Relaxed structures: CsClF6

In CsClF6, every Cl atom was replaced by Br or I. Each began in the structure of CsClF6, and the atoms and the lattice relaxed within its symmetry.

CsClF6 (R-3m), relaxed in HSE06 (VASP) (doubtful: two programs disagree under PBEsol):
{"group": "R-3m", "cell": {"a": 5.801, "c": 15.477}, "sites": [["Cl", "3b", 0, 0, 0.5], ["Cs", "3a", 0, 0, 0], ["F", "18h", 0.0451, 0.5226, 0.1006]]}

CsClF6 (R-3m), relaxed in LDA (Quantum ESPRESSO):
{"group": "R-3m", "cell": {"a": 5.465, "c": 14.639}, "sites": [["Cl", "3b", 0, 0, 0.5], ["Cs", "3a", 0, 0, 0], ["F", "18h", 0.0247, 0.5124, 0.0968]]}

CsClF6 (R-3m), relaxed in AM05 (SIESTA):
{"group": "R-3m", "cell": {"a": 5.75, "c": 15.377}, "sites": [["Cl", "3b", 0, 0, 0.5], ["Cs", "3a", 0, 0, 0], ["F", "18h", 0.0342, 0.5171, 0.0986]]}

CsBrF6 (R-3m), relaxed in HSE06 (VASP):
{"group": "R-3m", "cell": {"a": 5.863, "c": 16.047}, "sites": [["Br", "3b", 0, 0, 0.5], ["Cs", "3a", 0, 0, 0], ["F", "18h", 0.0343, 0.5172, 0.0993]]}

CsBrF6 (R-3m), relaxed in PBEsol (GPAW):
{"group": "R-3m", "cell": {"a": 5.777, "c": 15.811}, "sites": [["Br", "3b", 0, 0, 0.5], ["Cs", "3a", 0, 0, 0], ["F", "18h", 0.0249, 0.5125, 0.0973]]}

CsBrF6 (R-3m), relaxed in LDA (Quantum ESPRESSO):
{"group": "R-3m", "cell": {"a": 5.521, "c": 15.085}, "sites": [["Br", "3b", 0, 0, 0.5], ["Cs", "3a", 0, 0, 0], ["F", "18h", 0.0127, 0.5063, 0.0949]]}

CsBrF6 (R-3m), relaxed in AM05 (SIESTA):
{"group": "R-3m", "cell": {"a": 5.817, "c": 15.895}, "sites": [["Br", "3b", 0, 0, 0.5], ["Cs", "3a", 0, 0, 0], ["F", "18h", 0.0234, 0.5117, 0.0972]]}

CsIF6 (R-3m), unstable to distortion according to a learned potential, relaxed in HSE06 (VASP) (doubtful: two programs disagree under PBEsol):
{"group": "R-3m", "cell": {"a": 5.965, "c": 16.782}, "sites": [["Cs", "3a", 0, 0, 0], ["F", "18h", 0.0233, 0.5117, 0.0975], ["I", "3b", 0, 0, 0.5]]}

CsIF6 (R-3m), unstable to distortion according to a learned potential, relaxed in PBEsol (GPAW) (doubtful: two programs disagree under PBEsol):
{"group": "R-3m", "cell": {"a": 5.88, "c": 16.51}, "sites": [["Cs", "3a", 0, 0, 0], ["F", "18h", 0.0126, 0.5063, 0.095], ["I", "3b", 0, 0, 0.5]]}

CsIF6 (R-3m), unstable to distortion according to a learned potential, relaxed in LDA (Quantum ESPRESSO):
{"group": "R-3m", "cell": {"a": 5.618, "c": 15.7}, "sites": [["Cs", "3a", 0, 0, 0], ["F", "18h", 0.0022, 0.5011, 0.0926], ["I", "3b", 0, 0, 0.5]]}

CsIF6 (R-3m), unstable to distortion according to a learned potential, relaxed in AM05 (SIESTA):
{"group": "R-3m", "cell": {"a": 5.922, "c": 16.666}, "sites": [["Cs", "3a", 0, 0, 0], ["F", "18h", 0.012, 0.506, 0.095], ["I", "3b", 0, 0, 0.5]]}

CsBrF6 (R-3m), held on the lattice of CsClF6, relaxed in HSE06 (VASP):
{"group": "R-3m", "cell": {"a": 5.804, "c": 15.476}, "sites": [["Br", "3b", 0, 0, 0.5], ["Cs", "3a", 0, 0, 0], ["F", "18h", 0.0305, 0.5153, 0.0974]]}

CsBrF6 (R-3m), held on the lattice of CsClF6, relaxed in PBEsol (GPAW):
{"group": "R-3m", "cell": {"a": 5.703, "c": 15.398}, "sites": [["Br", "3b", 0, 0, 0.5], ["Cs", "3a", 0, 0, 0], ["F", "18h", 0.0203, 0.5101, 0.0959]]}

CsBrF6 (R-3m), held on the lattice of CsClF6, relaxed in r2SCAN (VASP):
{"group": "R-3m", "cell": {"a": 5.684, "c": 15.054}, "sites": [["Br", "3b", 0, 0, 0.5], ["Cs", "3a", 0, 0, 0], ["F", "18h", 0.0197, 0.5099, 0.0953]]}

CsBrF6 (R-3m), held on the lattice of CsClF6, relaxed in LDA (Quantum ESPRESSO):
{"group": "R-3m", "cell": {"a": 5.465, "c": 14.634}, "sites": [["Br", "3b", 0, 0, 0.5], ["Cs", "3a", 0, 0, 0], ["F", "18h", 0.0083, 0.5041, 0.0935]]}

CsBrF6 (R-3m), held on the lattice of CsClF6, relaxed in AM05 (SIESTA):
{"group": "R-3m", "cell": {"a": 5.752, "c": 15.372}, "sites": [["Br", "3b", 0, 0, 0.5], ["Cs", "3a", 0, 0, 0], ["F", "18h", 0.0192, 0.5096, 0.0954]]}
